Crystal record: CuInSn2O6 (Pmm2)

The starting structure is that of PbTiO3 (P4mm), with Pb replaced by equal parts of Cu and In and Ti replaced by Sn in one ordered arrangement.

How was it computed?
VASP relaxed the cell in PBEsol, with PBE PAW potentials (O, Cu, In_d, Sn_d), a 520 eV cutoff, Gaussian smearing of 0.1 eV. A copy was also relaxed with the machine-learned potential MACE-MPA-0.

Computing times, on virtual CPUs of a shared server
Method | k-points | One run
PBEsol (VASP) | 9×4×6 | 3.2 min on 4 CPUs
r2SCAN (VASP) | 9×4×6 | 9.2 min on 12 CPUs
HSE03 (VASP) | 5×2×3 | 6.3 min on 8 CPUs
MACE-MPA-0 | n/a | under 1 s on 1 CPU
One run is the wall time to compute the 10-atom cell from scratch, at fixed geometry with those k-points, plus any analysis of its bands, orbitals and charges, which differs between methods.

The density of states is a broadened average over interpolated bands, and can be 20% or more from the value at the Fermi level itself. The spins were started parallel, and another order may lie lower.

What does the calculation predict?
Property | PBEsol | MACE-MPA-0
Formation energy (eV/atom) | −1.230 | −1.312
Spin moment per atom (μB) | 0.02 | n/a
Volume per atom (Å³) | 13.89 | 14.59
Density of states at E_F (states/eV per atom) | 0.21 | n/a

It has no band gap in PBEsol, and the states at the Fermi level are mainly Cu d and O p.

What is known of its stability?
At 0 K, MACE-MPA-0 finds a vibration that is very soft or unstable.

Where are the atoms?
Orthorhombic, Pmm2 (No. 25), with a = 3.432 Å, b = 7.926 Å, c = 5.106 Å
O 1c (1/2, 0, 0.570), 2g (0, 0.261, 0.618), 2h (1/2, 0.167, 0.036), 1d (1/2, 1/2, 0.384)
Cu 1b (0, 1/2, 0.677)
In 1a (0, 0, 0.878)
Sn 2h (1/2, 0.242, 0.401)